Relaxed structures from a DFT study of interstitial Zn in MoSi2 (P6222)

They can include metastable forms and reference structures, such as a clean host or a free molecule. Learned potentials proposed many of the starting structures, and made any amorphous part.

A periodic cell (Mo54Si108Zn, charge -2), relaxed in r2SCAN:
163
Lattice="0 0 13.1544 13.7519 0 0 6.876 11.9095 0" pbc="T T T"
Mo 6.884 0.002 0.002
Si 4.627 1.302 0.01
Si 9.18 1.296 0.01
Si 6.912 2.659 0.036
Si 11.452 2.662 0.012
Mo 9.197 3.958 0.028
Si 11.455 5.262 0.019
Si 4.594 6.632 0.03
Si 9.175 6.651 0.015
Mo 6.899 7.993 0.049
Mo 11.454 7.954 0.003
Mo 16.049 7.989 0.026
Si 9.163 9.239 0.008
Si 18.347 9.245 0.007
Si 6.877 10.612 0.008
Si 16.051 10.627 0.004
Mo 18.333 11.901 0.013
Si 2.312 2.485 0.139
Mo 4.672 3.933 0.074
Mo 13.707 3.968 0.066
Si 6.936 5.246 0.063
Si 15.795 5.58 0.296
Si 3.47 0.641 2.207
Si 8.041 0.655 2.203
Si 12.624 0.65 2.197
Mo 1.14 1.966 2.232
Mo 5.753 1.972 2.22
Mo 10.312 1.985 2.206
Si 3.428 3.33 2.201
Si 8.019 3.317 2.214
Si 12.556 3.321 2.205
Si 5.767 4.62 2.214
Si 10.332 4.63 2.214
Mo 8.036 5.958 2.208
Mo 12.579 5.982 2.211
Mo 17.191 5.988 2.245
Si 5.712 7.308 2.198
Si 10.294 7.298 2.204
Si 14.845 7.328 2.22
Si 8.049 8.601 2.206
Si 12.61 8.606 2.197
Si 17.223 8.617 2.205
Mo 10.312 9.937 2.192
Mo 14.888 9.938 2.197
Mo 19.476 9.943 2.208
Si 7.995 11.256 2.198
Si 12.592 11.264 2.196
Si 17.169 11.27 2.199
Si 14.875 4.584 2.266
Si 1.114 0.632 4.392
Si 5.703 0.645 4.391
Si 10.286 0.653 4.39
Mo 3.423 1.978 4.367
Mo 8.027 1.988 4.398
Mo 12.589 1.983 4.388
Si 5.757 3.316 4.387
Si 10.325 3.322 4.4
Si 14.9 3.305 4.406
Si 3.401 4.614 4.385
Si 8.004 4.624 4.392
Si 12.565 4.627 4.39
Mo 5.734 5.963 4.38
Mo 10.305 5.963 4.398
Mo 14.874 5.96 4.383
Si 8.039 7.298 4.393
Si 12.61 7.304 4.393
Si 17.198 7.32 4.389
Si 5.707 8.601 4.387
Si 10.285 8.597 4.39
Si 14.859 8.616 4.387
Mo 8.015 9.921 4.382
Mo 12.594 9.931 4.382
Mo 17.194 9.945 4.373
Si 10.33 11.258 4.388
Si 14.915 11.27 4.388
Si 19.49 11.262 4.387
Si 2.272 2.653 6.537
Mo 4.576 3.945 6.531
Si 15.988 5.242 6.515
Si 4.588 6.68 6.526
Mo 16.01 8.002 6.533
Mo 6.868 0.001 6.571
Si 4.581 1.308 6.567
Si 9.159 1.298 6.581
Si 13.726 1.271 6.558
Si 6.871 2.678 6.577
Si 11.448 2.673 6.582
Mo 9.16 3.979 6.579
Mo 13.721 3.974 6.559
Si 6.878 5.279 6.558
Si 11.447 5.274 6.581
Si 9.16 6.646 6.586
Si 13.734 6.654 6.575
Mo 6.875 7.947 6.575
Mo 11.447 7.951 6.578
Si 9.161 9.245 6.581
Si 13.74 9.255 6.573
Si 18.326 9.254 6.579
Si 6.867 10.597 6.578
Si 11.452 10.61 6.576
Si 16.032 10.606 6.57
Mo 9.168 11.887 6.56
Mo 18.324 11.903 6.578
Mo 17.123 5.952 8.523
Mo 1.119 1.931 8.663
Si 3.362 3.293 8.678
Si 14.914 4.628 8.74
Si 5.758 4.666 8.719
Si 14.858 7.297 8.742
Si 12.609 0.63 8.763
Si 3.454 0.652 8.754
Si 8.036 0.654 8.764
Mo 5.761 1.984 8.755
Mo 10.294 1.983 8.756
Si 8.003 3.323 8.775
Si 12.586 3.311 8.766
Si 10.331 4.618 8.771
Mo 8.019 5.957 8.765
Mo 12.58 5.966 8.766
Si 5.695 7.257 8.787
Si 10.289 7.296 8.772
Si 8.029 8.589 8.78
Si 12.617 8.602 8.765
Si 17.203 8.564 8.754
Mo 5.727 9.911 8.774
Mo 10.312 9.928 8.772
Mo 14.889 9.933 8.769
Si 17.16 11.248 8.769
Si 7.996 11.255 8.765
Si 12.587 11.268 8.766
Si 4.022 4.758 10.448
Zn 14.625 3.263 10.78
Si 1.119 0.682 10.935
Mo 3.507 1.969 10.934
Si 17.237 7.241 10.93
Si 12.618 7.311 10.944
Si 14.882 8.6 10.947
Si 10.346 11.283 10.949
Si 10.289 0.632 10.959
Si 5.725 0.656 10.954
Mo 12.512 1.933 10.96
Mo 8.042 1.973 10.973
Si 5.855 3.3 11.009
Si 10.322 3.309 10.966
Si 8.052 4.614 10.986
Si 12.548 4.63 10.98
Mo 10.315 5.966 10.969
Mo 14.85 6.049 10.967
Si 8.079 7.313 10.987
Si 5.724 8.569 10.978
Si 10.298 8.608 10.962
Mo 8.035 9.937 10.967
Mo 12.606 9.94 10.964
Mo 17.189 9.91 10.964
Si 19.499 11.247 10.963
Si 14.924 11.256 10.958
Mo 5.916 5.953 11.139
Si 2.555 4.19 11.869
Si 13.735 1.324 13.144
Si 13.66 6.676 13.135
Mo 2.298 0.015 13.152
Si 13.752 9.26 13.153
Si 11.46 10.618 13.152

A periodic cell (Mo24Si48Zn), relaxed in r2SCAN:
73
Lattice="0 -7.9397 -6.5772 0 -7.9397 6.5772 -9.1679 0 -6.5772" pbc="T T T"
Si -7.955 -8.587 -10.993
Si -4.741 -7.933 -9.936
Mo -8.018 -9.937 -8.775
Si -7.964 -7.277 -8.797
Mo -5.696 -5.895 -8.77
Si -7.949 -4.604 -8.787
Si -5.835 -9.015 -8.451
Si -6.849 -13.161 -6.657
Si -9.123 -14.56 -6.62
Mo -9.12 -11.91 -6.623
Si -6.831 -10.633 -6.565
Si -9.135 -9.231 -6.607
Mo -2.232 -7.916 -6.553
Si -9.11 -6.631 -6.616
Si -4.558 -6.61 -6.582
Si -6.845 -5.258 -6.604
Mo -9.121 -3.961 -6.603
Si -6.83 -2.664 -6.602
Si -9.127 -1.279 -6.604
Si -4.475 -9.242 -6.526
Mo -6.842 -7.934 -6.54
Si -5.823 -14.743 -4.791
Mo -8.008 -13.853 -4.441
Si -5.671 -12.422 -4.37
Si -7.972 -11.245 -4.398
Si -3.352 -11.237 -4.416
Mo -5.673 -9.905 -4.403
Mo -1.084 -9.91 -4.413
Si -8.003 -8.585 -4.4
Si -3.39 -8.57 -4.381
Si -5.655 -7.286 -4.395
Si -1.054 -7.28 -4.406
Mo -7.991 -5.952 -4.407
Mo -3.392 -5.947 -4.411
Si -5.718 -4.628 -4.43
Si -1.121 -4.605 -4.412
Si -7.966 -3.318 -4.426
Si -3.371 -3.347 -4.394
Mo -5.749 -2.078 -4.416
Si -3.405 -7.285 -2.255
Mo -1.103 -13.878 -2.23
Si -3.377 -12.487 -2.213
Si -5.72 -11.232 -2.181
Si -1.146 -11.249 -2.219
Mo -7.974 -9.915 -2.209
Mo -3.401 -9.911 -2.221
Si -5.65 -8.577 -2.214
Si -1.045 -8.57 -2.235
Si -8.022 -7.284 -2.235
Mo -5.676 -5.957 -2.232
Mo -1.073 -5.934 -2.24
Si -7.962 -4.612 -2.243
Si -3.341 -4.609 -2.21
Si -5.687 -3.431 -2.25
Si -1.108 -3.317 -2.216
Mo -3.372 -2.011 -2.175
Si -3.237 -15.006 -2.024
Mo -6.87 -7.904 -0.082
Mo -2.203 -7.912 -0.126
Si -4.435 -6.613 -0.114
Si -2.252 -13.178 -0.01
Mo -4.538 -11.908 -0.018
Si -2.24 -10.592 -0.032
Si -4.573 -9.229 -0.029
Si -2.227 -5.259 -0.037
Mo -4.535 -3.952 -0.027
Si -2.216 -2.671 -0.028
Zn -3.195 -8.802 1.957
Si -1.104 -7.295 2.142
Mo -1.016 -9.966 2.157
Mo -3.39 -5.863 2.153
Si -1.116 -4.598 2.154
Si -1.097 -8.602 4.353

A periodic cell (Mo24Si48Zn, charge +2), relaxed in HSE06:
73
Lattice="0 -7.9397 -6.5772 0 -7.9397 6.5772 -9.1679 0 -6.5772" pbc="T T T"
Zn -9.151 -7.927 -12.066
Si -7.662 -8.581 -10.678
Mo -5.695 -5.935 -8.754
Si -7.957 -4.609 -8.774
Mo -7.998 -9.936 -8.725
Si -5.668 -8.568 -8.741
Si -8.035 -7.228 -8.709
Si -8.962 -14.252 -6.877
Si -6.789 -13.166 -6.571
Mo -9.151 -11.882 -6.584
Mo -4.567 -11.899 -6.563
Si -6.838 -10.597 -6.568
Si -9.153 -9.22 -6.557
Si -4.58 -9.235 -6.589
Mo -2.318 -7.975 -6.619
Mo -6.858 -7.924 -6.573
Si -9.147 -6.637 -6.556
Si -4.564 -6.636 -6.583
Si -6.855 -5.252 -6.574
Mo -9.15 -3.972 -6.585
Mo -4.564 -3.961 -6.554
Si -6.854 -2.632 -6.577
Si -5.632 -15.166 -4.397
Mo -7.949 -13.867 -4.351
Si -5.72 -12.54 -4.355
Si -7.974 -11.262 -4.388
Si -3.414 -11.259 -4.358
Mo -5.71 -9.914 -4.395
Mo -1.186 -9.93 -4.352
Si -8.014 -8.59 -4.41
Si -3.502 -8.633 -4.396
Si -5.704 -7.271 -4.393
Mo -8.008 -5.937 -4.394
Mo -3.434 -5.946 -4.38
Si -5.753 -4.594 -4.386
Si -1.121 -4.647 -4.4
Si -8.011 -3.274 -4.401
Si -3.38 -3.325 -4.388
Mo -5.699 -1.975 -4.382
Si -1.473 -7.28 -4.1
Si -7.99 -7.311 -2.265
Si -3.459 -15.221 -2.199
Mo -1.151 -13.871 -2.243
Si -3.413 -12.558 -2.174
Si -1.181 -11.252 -2.198
Si -5.724 -11.242 -2.174
Mo -7.987 -9.93 -2.242
Mo -3.443 -9.927 -2.176
Si -5.68 -8.58 -2.197
Si -3.471 -7.293 -2.166
Mo -5.695 -5.926 -2.215
Si -7.957 -4.588 -2.232
Si -3.421 -4.607 -2.187
Si -5.716 -3.314 -2.187
Si -1.183 -3.332 -2.234
Mo -3.444 -1.993 -2.216
Si -1.103 -8.633 -2.13
Mo -1.139 -5.924 -2.148
Si -0.169 -1.605 -0.299
Si -2.277 -13.228 -0.001
Si -2.276 -10.607 0.004
Si -4.567 -9.222 -0.006
Mo -6.814 -7.882 -0.039
Mo -2.275 -7.933 0.005
Si -4.552 -6.623 -0.012
Si -2.294 -5.262 0.008
Si -2.343 -2.693 0.005
Mo -1.126 -9.92 2.182
Si -3.429 -8.589 2.186
Si -1.118 -7.27 2.165
Mo -3.425 -5.946 2.183
Si -1.159 -4.597 2.189
Si -1.149 -8.549 4.312

A periodic cell (Mo24Si48Zn, charge +1, net moment 1 μB), relaxed in HSE06:
73
Lattice="0 -7.9397 -6.5772 0 -7.9397 6.5772 -9.1679 0 -6.5772" pbc="T T T"
Zn -9.149 -7.928 -12.066
Si -7.659 -8.577 -10.681
Mo -5.694 -5.929 -8.75
Si -7.964 -4.61 -8.776
Mo -7.983 -9.932 -8.718
Si -5.666 -8.562 -8.741
Si -8.036 -7.22 -8.715
Si -8.961 -14.249 -6.871
Si -6.781 -13.174 -6.568
Mo -9.15 -11.88 -6.587
Mo -4.566 -11.899 -6.566
Si -6.834 -10.597 -6.566
Si -9.151 -9.217 -6.559
Si -4.58 -9.227 -6.59
Mo -2.339 -7.954 -6.628
Mo -6.862 -7.923 -6.572
Si -9.15 -6.641 -6.558
Si -4.565 -6.637 -6.583
Si -6.857 -5.252 -6.576
Mo -9.151 -3.978 -6.588
Mo -4.565 -3.961 -6.553
Si -6.855 -2.633 -6.579
Si -5.637 -15.16 -4.405
Mo -7.946 -13.838 -4.351
Si -5.726 -12.538 -4.357
Si -7.971 -11.263 -4.388
Si -3.409 -11.261 -4.36
Mo -1.192 -9.961 -4.355
Mo -5.704 -9.907 -4.391
Si -8.018 -8.589 -4.408
Si -3.498 -8.638 -4.404
Si -5.703 -7.274 -4.392
Mo -8.006 -5.94 -4.393
Mo -3.436 -5.946 -4.377
Si -5.755 -4.592 -4.388
Si -1.119 -4.646 -4.397
Si -8.016 -3.274 -4.398
Si -3.379 -3.327 -4.388
Mo -5.699 -1.974 -4.38
Si -1.475 -7.282 -4.106
Si -7.991 -7.314 -2.258
Si -3.458 -15.214 -2.197
Mo -1.137 -13.865 -2.249
Si -3.409 -12.556 -2.175
Si -5.728 -11.244 -2.175
Si -1.173 -11.25 -2.198
Mo -7.998 -9.937 -2.247
Mo -3.443 -9.93 -2.173
Si -5.68 -8.587 -2.196
Si -3.471 -7.299 -2.165
Mo -5.692 -5.926 -2.216
Si -7.95 -4.587 -2.23
Si -3.421 -4.606 -2.185
Si -5.714 -3.314 -2.186
Si -1.188 -3.334 -2.232
Mo -3.445 -1.994 -2.216
Si -1.101 -8.638 -2.136
Mo -1.154 -5.929 -2.142
Si -0.172 -1.608 -0.293
Mo -6.792 -7.904 -0.051
Si -2.277 -13.228 -0.003
Si -2.274 -10.608 0.002
Si -4.566 -9.222 -0.006
Mo -2.269 -7.935 0.007
Si -4.551 -6.632 -0.013
Si -2.298 -5.262 0.012
Si -2.35 -2.686 0.009
Mo -1.129 -9.917 2.185
Si -3.432 -8.585 2.187
Si -1.116 -7.271 2.169
Mo -3.434 -5.951 2.187
Si -1.162 -4.595 2.19
Si -1.147 -8.546 4.319

A periodic cell (Mo24Si48Zn), relaxed in HSE06:
73
Lattice="0 -7.9397 -6.5772 0 -7.9397 6.5772 -9.1679 0 -6.5772" pbc="T T T"
Si -8.06 -8.613 -11.025
Si -7.572 -7.188 -9.151
Mo -7.957 -9.944 -8.822
Si -8.001 -4.71 -8.769
Si -5.632 -8.62 -8.729
Mo -5.593 -6.01 -8.581
Zn -9.082 -7.894 -7.749
Si -6.877 -13.212 -6.614
Si -6.812 -10.634 -6.568
Si -4.577 -9.286 -6.554
Mo -2.286 -7.985 -6.572
Mo -9.16 -3.98 -6.553
Si -6.856 -2.681 -6.579
Mo -6.816 -8.022 -6.485
Si -4.535 -6.687 -6.528
Si -6.869 -5.307 -6.54
Si -9.033 -9.518 -6.322
Mo -8.112 -13.942 -4.597
Si -1.131 -7.276 -4.454
Si -5.751 -15.201 -4.369
Si -7.982 -11.331 -4.365
Si -3.457 -11.296 -4.38
Mo -1.159 -9.977 -4.444
Si -3.469 -8.609 -4.402
Si -5.695 -7.309 -4.364
Mo -3.453 -5.959 -4.398
Si -5.727 -4.626 -4.384
Si -1.195 -4.635 -4.407
Si -7.971 -3.32 -4.382
Si -3.432 -3.31 -4.384
Mo -5.72 -1.982 -4.384
Si -5.757 -12.624 -4.347
Mo -5.704 -9.982 -4.343
Si -8.003 -8.602 -4.323
Mo -7.997 -5.951 -4.321
Si -1.462 -8.625 -2.474
Si -3.436 -15.253 -2.161
Mo -1.147 -13.906 -2.188
Si -3.388 -12.562 -2.167
Si -5.772 -11.326 -2.167
Si -1.149 -11.233 -2.187
Mo -8.037 -9.974 -2.199
Mo -3.447 -9.94 -2.195
Si -5.707 -8.627 -2.178
Si -8.044 -7.314 -2.174
Si -3.52 -7.265 -2.178
Mo -5.724 -5.972 -2.188
Mo -1.201 -5.944 -2.24
Si -7.985 -4.599 -2.189
Si -3.424 -4.63 -2.211
Si -1.172 -3.36 -2.198
Si -5.749 -3.328 -2.208
Mo -3.437 -2.013 -2.179
Si -0.026 -14.628 -0.062
Si -2.304 -13.201 -0.001
Mo -4.567 -11.867 0.03
Mo -0.009 -11.892 -0.014
Si -2.282 -10.59 0.003
Si -4.595 -9.254 0.019
Mo -6.879 -7.982 -0.033
Mo -2.315 -7.91 0.044
Si -4.594 -6.662 0.019
Si -2.366 -5.272 -0.006
Mo -4.584 -3.994 -0.007
Si -2.296 -2.703 -0.013
Si -0.008 -1.326 -0.025
Si -0.155 -6.358 0.3
Mo -1.172 -9.945 2.236
Si -3.483 -8.594 2.208
Mo -3.473 -5.959 2.212
Si -1.19 -4.617 2.232
Si -1.174 -7.335 2.263
Si -1.127 -8.63 4.411

A periodic cell (Mo24Si48Zn, charge -2), relaxed in HSE06:
73
Lattice="0 -7.9397 -6.5772 0 -7.9397 6.5772 -9.1679 0 -6.5772" pbc="T T T"
Si -8.117 -8.565 -10.937
Mo -8.059 -9.925 -8.77
Mo -5.782 -5.953 -8.769
Si -5.745 -8.612 -8.746
Si -8.042 -7.28 -8.73
Si -8.021 -4.606 -8.739
Si -4.662 -6.706 -6.668
Si -6.995 -13.186 -6.582
Mo -4.609 -11.902 -6.561
Si -6.913 -10.626 -6.589
Si -4.631 -9.256 -6.608
Mo -6.896 -7.97 -6.571
Mo -2.339 -7.963 -6.64
Si -6.917 -5.226 -6.571
Si -6.928 -2.621 -6.581
Si -9.134 -6.683 -6.489
Mo -3.548 -5.92 -4.709
Mo -5.779 -9.969 -4.473
Si -3.532 -8.606 -4.466
Si -1.154 -7.228 -4.478
Mo -8.104 -13.872 -4.39
Si -5.814 -12.528 -4.355
Si -8.082 -11.263 -4.374
Si -3.446 -11.233 -4.391
Mo -1.183 -9.882 -4.38
Si -8.04 -8.608 -4.372
Si -5.731 -7.276 -4.401
Mo -8.043 -5.944 -4.372
Si -1.21 -4.656 -4.371
Si -5.799 -4.614 -4.409
Si -8.034 -3.29 -4.372
Si -3.453 -3.341 -4.392
Si -5.779 -15.271 -4.31
Mo -5.768 -1.988 -4.336
Si -2.845 -7.001 -2.808
Zn -5.985 -8.642 -2.323
Si -3.502 -15.241 -2.208
Mo -1.175 -13.881 -2.206
Si -3.454 -12.501 -2.201
Si -5.809 -11.195 -2.205
Si -1.2 -11.23 -2.203
Mo -8.139 -9.958 -2.188
Mo -3.403 -9.923 -2.226
Si -8.096 -7.29 -2.178
Mo -5.798 -5.884 -2.173
Si -3.427 -4.658 -2.201
Si -8.04 -4.613 -2.203
Si -5.783 -3.332 -2.196
Si -1.19 -3.343 -2.172
Mo -3.482 -2.009 -2.207
Si -1.087 -8.583 -2.129
Mo -0.978 -5.939 -1.971
Si -4.208 -7.665 -1.382
Si -2.322 -13.146 -0.09
Si -0.032 -14.575 -0.034
Mo -0.039 -11.897 -0.018
Mo -4.641 -11.819 -0.046
Si -2.306 -10.578 0.018
Si -0.018 -9.26 0.036
Si -2.323 -5.286 0.045
Si -2.312 -2.664 -0.009
Si -0.055 -1.312 0.019
Si -4.672 -9.356 0.091
Mo -2.246 -7.97 0.116
Mo -6.956 -7.941 0.092
Mo -0.017 -3.911 0.079
Si -4.829 -6.391 0.278
Mo -1.165 -9.943 2.211
Si -3.494 -8.599 2.199
Si -1.139 -7.298 2.233
Si -1.194 -4.597 2.199
Mo -3.475 -5.925 2.251
Si -1.159 -8.615 4.392

A periodic cell (Mo24Si48Zn, charge -1, net moment 1 μB), relaxed in HSE06:
73
Lattice="0 -7.9397 -6.5772 0 -7.9397 6.5772 -9.1679 0 -6.5772" pbc="T T T"
Si -8.099 -8.568 -10.953
Mo -8.047 -9.923 -8.77
Si -5.74 -8.604 -8.751
Mo -5.768 -5.941 -8.77
Si -8.042 -7.279 -8.742
Si -8.017 -4.6 -8.749
Si -6.998 -13.178 -6.598
Mo -4.603 -11.893 -6.564
Si -6.907 -10.622 -6.599
Si -4.625 -9.242 -6.619
Mo -6.897 -7.954 -6.578
Mo -2.332 -7.961 -6.629
Si -4.65 -6.678 -6.646
Si -6.918 -5.234 -6.579
Si -6.918 -2.627 -6.591
Si -9.143 -6.655 -6.522
Mo -3.544 -5.956 -4.642
Mo -5.766 -9.972 -4.49
Si -3.527 -8.594 -4.476
Mo -8.093 -13.872 -4.379
Si -8.075 -11.261 -4.384
Si -3.436 -11.221 -4.392
Mo -1.172 -9.888 -4.386
Si -8.052 -8.598 -4.383
Si -5.735 -7.264 -4.428
Si -1.172 -7.229 -4.421
Mo -8.059 -5.938 -4.387
Si -1.205 -4.651 -4.36
Si -5.797 -4.617 -4.415
Si -3.436 -3.357 -4.383
Si -8.037 -3.288 -4.385
Mo -5.773 -1.974 -4.358
Si -5.794 -15.253 -4.31
Si -5.813 -12.52 -4.35
Si -2.926 -7.154 -2.681
Zn -6.051 -8.629 -2.416
Si -3.496 -15.229 -2.191
Mo -1.175 -13.879 -2.199
Si -3.438 -12.505 -2.199
Si -5.793 -11.186 -2.202
Si -1.193 -11.235 -2.211
Mo -8.142 -9.96 -2.191
Mo -3.391 -9.892 -2.222
Si -8.121 -7.268 -2.185
Mo -5.792 -5.871 -2.206
Si -3.435 -4.677 -2.207
Si -8.035 -4.605 -2.216
Si -5.776 -3.327 -2.207
Si -1.196 -3.343 -2.174
Mo -3.482 -2.004 -2.214
Si -1.061 -8.595 -2.146
Mo -1.02 -5.969 -2.006
Si -4.416 -7.747 -1.24
Si -2.322 -13.173 -0.06
Si -0.034 -14.575 -0.013
Mo -0.034 -11.902 -0.019
Mo -4.628 -11.842 -0.039
Si -2.273 -10.6 0.001
Si -0.014 -9.248 0.029
Si -2.32 -5.279 0.032
Si -2.309 -2.66 -0.011
Si -0.054 -1.297 0.009
Mo -2.264 -7.971 0.078
Mo -6.933 -7.894 0.05
Mo -0.019 -3.917 0.059
Si -4.551 -9.449 0.178
Si -4.827 -6.312 0.32
Mo -1.168 -9.942 2.2
Si -3.46 -8.581 2.221
Si -1.142 -7.289 2.212
Si -1.185 -4.597 2.191
Mo -3.455 -5.916 2.255
Si -1.164 -8.608 4.387

A periodic cell (Mo24Si48Zn, charge +2), relaxed in DD-RSH-CAM:
73
Lattice="0 -7.9397 -6.5772 0 -7.9397 6.5772 -9.1679 0 -6.5772" pbc="T T T"
Zn -9.151 -7.927 -12.067
Si -7.654 -8.584 -10.673
Mo -5.696 -5.936 -8.755
Si -7.959 -4.609 -8.774
Mo -7.998 -9.938 -8.722
Si -5.668 -8.57 -8.742
Si -8.035 -7.227 -8.708
Si -8.961 -14.243 -6.882
Si -6.789 -13.166 -6.569
Mo -9.152 -11.874 -6.581
Mo -4.566 -11.9 -6.562
Si -6.837 -10.595 -6.568
Si -9.153 -9.221 -6.557
Si -4.58 -9.236 -6.59
Mo -2.317 -7.971 -6.616
Mo -6.857 -7.925 -6.572
Si -9.146 -6.637 -6.556
Si -4.564 -6.635 -6.584
Si -6.855 -5.254 -6.575
Mo -9.149 -3.98 -6.582
Mo -4.564 -3.961 -6.553
Si -6.854 -2.632 -6.577
Si -5.631 -15.166 -4.399
Mo -7.952 -13.865 -4.353
Si -5.72 -12.54 -4.355
Si -7.976 -11.261 -4.389
Si -3.414 -11.258 -4.358
Mo -5.71 -9.915 -4.395
Mo -1.183 -9.932 -4.354
Si -8.013 -8.59 -4.411
Si -3.503 -8.634 -4.397
Si -5.707 -7.27 -4.392
Mo -8.008 -5.937 -4.395
Mo -3.442 -5.942 -4.382
Si -5.753 -4.595 -4.386
Si -1.121 -4.647 -4.4
Si -8.012 -3.273 -4.4
Si -3.381 -3.324 -4.387
Mo -5.692 -1.978 -4.384
Si -1.481 -7.276 -4.095
Si -7.989 -7.311 -2.265
Si -3.459 -15.22 -2.198
Mo -1.152 -13.87 -2.248
Si -3.414 -12.558 -2.174
Si -1.18 -11.252 -2.198
Si -5.723 -11.242 -2.174
Mo -7.986 -9.931 -2.246
Mo -3.442 -9.926 -2.177
Si -5.681 -8.581 -2.197
Si -3.47 -7.292 -2.166
Mo -5.697 -5.927 -2.214
Si -7.958 -4.589 -2.232
Si -3.422 -4.608 -2.186
Si -5.715 -3.313 -2.186
Si -1.181 -3.332 -2.233
Mo -3.442 -1.993 -2.216
Si -1.103 -8.634 -2.129
Mo -1.14 -5.922 -2.145
Si -0.17 -1.614 -0.304
Si -2.277 -13.228 -0.001
Si -2.277 -10.605 0.003
Si -4.567 -9.224 -0.007
Mo -6.814 -7.886 -0.036
Mo -2.275 -7.932 0.006
Si -4.552 -6.623 -0.012
Si -2.295 -5.264 0.009
Si -2.343 -2.693 0.007
Mo -1.126 -9.92 2.181
Si -3.426 -8.589 2.186
Si -1.12 -7.269 2.164
Mo -3.425 -5.945 2.183
Si -1.157 -4.598 2.189
Si -1.15 -8.549 4.312

A periodic cell (Mo24Si48Zn, charge +1, net moment 1 μB), relaxed in DD-RSH-CAM:
73
Lattice="0 -7.9397 -6.5772 0 -7.9397 6.5772 -9.1679 0 -6.5772" pbc="T T T"
Zn -9.149 -7.928 -12.066
Si -7.651 -8.582 -10.675
Mo -5.696 -5.931 -8.752
Si -7.965 -4.61 -8.775
Mo -7.983 -9.935 -8.715
Si -5.666 -8.564 -8.741
Si -8.037 -7.22 -8.713
Si -8.961 -14.239 -6.877
Si -6.781 -13.173 -6.567
Mo -9.151 -11.872 -6.582
Mo -4.566 -11.899 -6.564
Si -6.833 -10.595 -6.566
Si -9.151 -9.217 -6.558
Si -4.58 -9.228 -6.591
Mo -2.337 -7.952 -6.623
Mo -6.861 -7.923 -6.57
Si -9.149 -6.641 -6.557
Si -4.565 -6.635 -6.583
Si -6.857 -5.255 -6.577
Mo -9.15 -3.986 -6.584
Mo -4.564 -3.961 -6.552
Si -6.855 -2.633 -6.58
Si -5.636 -15.16 -4.406
Mo -7.949 -13.839 -4.355
Si -5.725 -12.539 -4.357
Si -7.973 -11.263 -4.389
Si -3.41 -11.261 -4.359
Mo -1.189 -9.96 -4.359
Mo -5.704 -9.908 -4.393
Si -8.017 -8.589 -4.408
Si -3.499 -8.638 -4.404
Si -5.705 -7.273 -4.392
Mo -8.007 -5.94 -4.394
Mo -3.443 -5.941 -4.38
Si -5.755 -4.593 -4.387
Si -1.118 -4.647 -4.396
Si -8.016 -3.272 -4.397
Si -3.379 -3.325 -4.388
Mo -5.692 -1.979 -4.383
Si -1.483 -7.278 -4.1
Mo -1.14 -13.864 -2.253
Mo -7.995 -9.939 -2.252
Si -7.991 -7.315 -2.259
Si -3.457 -15.212 -2.197
Si -3.41 -12.556 -2.175
Si -5.726 -11.244 -2.175
Si -1.172 -11.25 -2.198
Mo -3.442 -9.929 -2.175
Si -5.681 -8.588 -2.196
Si -3.471 -7.297 -2.166
Mo -5.694 -5.927 -2.216
Si -7.952 -4.588 -2.229
Si -3.422 -4.607 -2.185
Si -5.714 -3.314 -2.185
Si -1.186 -3.333 -2.231
Mo -3.443 -1.993 -2.216
Si -1.101 -8.639 -2.135
Mo -1.155 -5.925 -2.139
Si -0.171 -1.618 -0.299
Si -2.277 -13.228 -0.004
Si -2.274 -10.606 0.001
Si -4.566 -9.224 -0.006
Mo -6.793 -7.906 -0.046
Mo -2.271 -7.934 0.009
Si -4.551 -6.631 -0.014
Si -2.299 -5.264 0.012
Si -2.35 -2.687 0.01
Mo -1.129 -9.916 2.183
Si -3.429 -8.585 2.187
Si -1.118 -7.269 2.168
Mo -3.434 -5.95 2.185
Si -1.16 -4.596 2.19
Si -1.147 -8.545 4.319

A periodic cell (Mo24Si48Zn), relaxed in DD-RSH-CAM:
73
Lattice="0 -7.9397 -6.5772 0 -7.9397 6.5772 -9.1679 0 -6.5772" pbc="T T T"
Si -8.062 -8.619 -11.022
Si -7.566 -7.197 -9.148
Mo -7.959 -9.954 -8.816
Si -8.001 -4.711 -8.771
Si -5.627 -8.628 -8.73
Mo -5.591 -6.01 -8.597
Zn -9.086 -7.897 -7.752
Si -6.878 -13.214 -6.609
Si -6.809 -10.636 -6.571
Si -4.577 -9.282 -6.555
Mo -2.288 -7.977 -6.572
Mo -9.159 -3.979 -6.553
Si -6.857 -2.681 -6.58
Mo -6.813 -8.01 -6.492
Si -4.535 -6.677 -6.532
Si -6.869 -5.307 -6.546
Si -9.034 -9.525 -6.318
Mo -8.112 -13.945 -4.591
Si -1.13 -7.275 -4.451
Si -5.745 -15.208 -4.372
Si -7.981 -11.33 -4.364
Si -3.458 -11.296 -4.381
Mo -5.707 -9.975 -4.354
Mo -1.165 -9.975 -4.447
Si -3.47 -8.607 -4.403
Si -5.696 -7.306 -4.364
Mo -3.451 -5.959 -4.396
Si -5.728 -4.628 -4.383
Si -1.192 -4.635 -4.405
Si -7.975 -3.322 -4.382
Si -3.43 -3.312 -4.382
Mo -5.72 -1.987 -4.387
Si -5.755 -12.62 -4.348
Si -7.999 -8.6 -4.323
Mo -7.997 -5.951 -4.325
Si -1.476 -8.631 -2.477
Si -3.434 -15.25 -2.164
Mo -1.146 -13.906 -2.189
Si -3.388 -12.561 -2.168
Si -5.769 -11.323 -2.168
Si -1.149 -11.233 -2.187
Mo -8.035 -9.968 -2.198
Mo -3.452 -9.942 -2.193
Si -5.71 -8.629 -2.178
Si -8.042 -7.312 -2.172
Si -3.525 -7.265 -2.175
Mo -5.725 -5.971 -2.186
Mo -1.203 -5.94 -2.236
Si -7.988 -4.603 -2.187
Si -3.423 -4.629 -2.21
Si -1.168 -3.358 -2.194
Si -5.748 -3.331 -2.206
Mo -3.435 -2.011 -2.18
Si -0.024 -14.621 -0.059
Si -2.304 -13.202 -0.001
Mo -4.567 -11.87 0.039
Mo -0.011 -11.893 -0.011
Si -2.283 -10.591 0.004
Si -4.596 -9.256 0.017
Mo -6.878 -7.978 -0.026
Mo -2.317 -7.915 0.044
Si -4.593 -6.661 0.019
Si -2.368 -5.27 -0.009
Mo -4.585 -3.994 -0.004
Si -2.295 -2.699 -0.014
Si -0.009 -1.325 -0.024
Si -0.157 -6.351 0.302
Mo -1.169 -9.947 2.237
Si -3.479 -8.598 2.208
Mo -3.465 -5.96 2.208
Si -1.19 -4.616 2.231
Si -1.174 -7.336 2.264
Si -1.125 -8.628 4.413
